Relaxed structures: SrCaSnO4

In SrCaSnO4, every Ca atom was replaced by Ba or Pb. Each began in the structure of SrCaSnO4, and the atoms and the lattice relaxed within its symmetry.

SrPbSnO4 (Cmcm), unstable to distortion according to a learned potential, relaxed in PBEsol (VASP):
{"group": "Cmcm", "cell": {"a": 5.748, "b": 12.626, "c": 5.762}, "sites": [["O", "4c", 0, 0.0875, 0.75], ["O", "4c", 0, 0.4155, 0.75], ["O", "8d", 0.25, 0.25, 0], ["Pb", "4c", 0, 0.0977, 0.25], ["Sn", "4c", 0, 0.2523, 0.75], ["Sr", "4c", 0, 0.3941, 0.25]]}

SrPbSnO4 (Cmcm), unstable to distortion according to a learned potential, relaxed in r2SCAN (VASP):
{"group": "Cmcm", "cell": {"a": 5.749, "b": 12.724, "c": 5.762}, "sites": [["O", "4c", 0, 0.0884, 0.75], ["O", "4c", 0, 0.4144, 0.75], ["O", "8d", 0.25, 0.25, 0], ["Pb", "4c", 0, 0.0969, 0.25], ["Sn", "4c", 0, 0.2522, 0.75], ["Sr", "4c", 0, 0.3943, 0.25]]}

SrPbSnO4 (Cmcm), held on the lattice of SrCaSnO4, relaxed in HSE06 (VASP):
{"group": "Cmcm", "cell": {"a": 5.703, "b": 12.3, "c": 5.704}, "sites": [["O", "4c", 0, 0.0867, 0.75], ["O", "4c", 0, 0.4165, 0.75], ["O", "8d", 0.25, 0.25, 0], ["Pb", "4c", 0, 0.0981, 0.25], ["Sn", "4c", 0, 0.2523, 0.75], ["Sr", "4c", 0, 0.3932, 0.25]]}

SrPbSnO4 (Cmcm), held on the lattice of SrCaSnO4, relaxed in PBEsol (VASP):
{"group": "Cmcm", "cell": {"a": 5.713, "b": 12.243, "c": 5.713}, "sites": [["O", "4c", 0, 0.0859, 0.75], ["O", "4c", 0, 0.4178, 0.75], ["O", "8d", 0.25, 0.25, 0], ["Pb", "4c", 0, 0.099, 0.25], ["Sn", "4c", 0, 0.2526, 0.75], ["Sr", "4c", 0, 0.3927, 0.25]]}

SrPbSnO4 (Cmcm), held on the lattice of SrCaSnO4, relaxed in r2SCAN (VASP):
{"group": "Cmcm", "cell": {"a": 5.707, "b": 12.345, "c": 5.707}, "sites": [["O", "4c", 0, 0.0868, 0.75], ["O", "4c", 0, 0.4167, 0.75], ["O", "8d", 0.25, 0.25, 0], ["Pb", "4c", 0, 0.0979, 0.25], ["Sn", "4c", 0, 0.2524, 0.75], ["Sr", "4c", 0, 0.3932, 0.25]]}
